Relaxed structures: ScAl

One point defect at a time was put into strained ScAl: Sc-on-Al antisite; H interstitial. The perfect cell has 32 atoms. Its lattice was held, and the atoms relaxed.

ScAl (R-3m), under +4.5% of biaxial strain in the (111) plane, relaxed in PBEsol:
{"group": "R-3m", "cell": {"a": 4.943, "c": 5.762}, "sites": [["Al", "3a", 0, 0, 0], ["Sc", "3b", 0, 0, 0.5]]}

A neutral Sc-on-Al antisite in ScAl (R-3m), under +4.5% of biaxial strain in the (111) plane, 32-atom cell, relaxed in PBEsol:
{"group": "R-3m", "cell": {"a": 9.886, "c": 23.049}, "sites": [["Al", "3b", 0, 0, 0.5], ["Al", "6c", 0, 0, 0.2507], ["Al", "9d", 0, 0.5, 0.5], ["Al", "9e", 0, 0.5, 0], ["Al", "18h", 0.0128, 0.5064, 0.7475], ["Sc", "3a", 0, 0, 0], ["Sc", "6c", 0, 0, 0.1274], ["Sc", "6c", 0, 0, 0.3761], ["Sc", "18h", 0.0027, 0.5013, 0.1254], ["Sc", "18h", 0.0067, 0.5033, 0.3758]]}

A neutral H interstitial in ScAl (R-3m), under +4.5% of biaxial strain in the (111) plane, 32-atom cell, relaxed in PBEsol:
{"group": "C2/m", "cell": {"a": 16.392, "b": 9.886, "c": 9.571, "beta": 123.01}, "sites": [["Al", "4i", 0.1128, 0.5, 0.6021], ["Al", "4i", 0.1129, 0, 0.1016], ["Al", "4i", 0.1354, 0, 0.6447], ["Al", "4i", 0.1472, 0.5, 0.1613], ["Al", "8j", 0.1245, 0.2393, 0.8745], ["Al", "8j", 0.1251, 0.2617, 0.3751], ["H", "2b", 0, 0.5, 0], ["Sc", "4g", 0, 0.2601, 0], ["Sc", "4h", 0, 0.2422, 0.5], ["Sc", "4i", 0.0081, 0, 0.2665], ["Sc", "4i", 0.0086, 0.5, 0.771], ["Sc", "4i", 0.2401, 0, 0.4776], ["Sc", "4i", 0.2423, 0.5, 0.9828], ["Sc", "8j", 0.2495, 0.26, 0.7499]]}
